Computed properties of Sr4Cu4Bi3Sb (Imm2)

This crystal was modelled from SrCuBi (P63/mmc) by replacing 25% of the Bi by Sb in an ordered pattern.

The DFT code relaxed the cell in r2SCAN, with the DFT code's soft PAW datasets, plane waves to 500 eV, Gaussian smearing of 0.1 eV. A copy was also relaxed with the hybrid HSE06, PBEsol and the machine-learned potential PET-OMat-S.

Computing times, on virtual CPUs of a shared AMD EPYC server
Method | k-points | One run
r2SCAN | 7×7×7 | 4.2 min on 2 CPUs
PBEsol | 7×7×7 | 3.7 min on 1 CPU
HSE06 | 7×7×7 | 2 min on 16 CPUs
PET-OMat-S | n/a | under 1 s on 1 CPU
One run is the wall time to compute the 12-atom cell from scratch, at fixed geometry with those k-points, plus any analysis of its bands, orbitals and charges, which differs between methods.

Spin-orbit coupling is left out of the properties listed below, though the crystal holds Bi and Sb. The density of states is a broadened average over interpolated bands, and can be 20% or more from the value at the Fermi level itself.

The crystal is orthorhombic (Imm2). Its primitive cell in POSCAR format:
Sr4Cu4Bi3Sb
1.0
-4.5989 0 0
0 7.9674 0
2.2995 -3.9837 -8.934
Cu Sr Sb Bi
4 4 1 3
Direct
0.8757 0.209 0.7514
0.3743 0.7077 0.7486
0.125 0.8001 0.25
0.625 0.2831 0.25
0.001 0.9995 0.0019
0.5005 0.5022 0.001
0.7495 0.7512 0.499
0.249 0.2475 0.4981
0.625 0.9572 0.25
0.125 0.4592 0.25
0.3754 0.0421 0.7507
0.8746 0.5413 0.7493

Property | r2SCAN | HSE06 | PBEsol | PET-OMat-S
Band gap (eV) | 0.08 | 0.37 | 0.00 | n/a
Formation energy (eV/atom) | −0.690 | −0.728 | −0.577 | −0.543
Volume per atom (Å³) | 27.28 | 27.55 | 26.33 | 27.76
Bulk modulus (GPa) | 48 | n/a | 49 | 41
Density of states within 0.4 eV of E_F (states/eV per atom) | n/a | n/a | 0.25 | n/a
Shear modulus (GPa) | 33 | n/a | 32 | 28
Debye temperature from elasticity (K) | 240 | n/a | 234 | 221

r2SCAN+D3(BJ)-ATM in a DFT program has no result, as its electronic state failed the program's own checks.

At 0 K, PBEsol finds no imaginary vibration at the zone centre.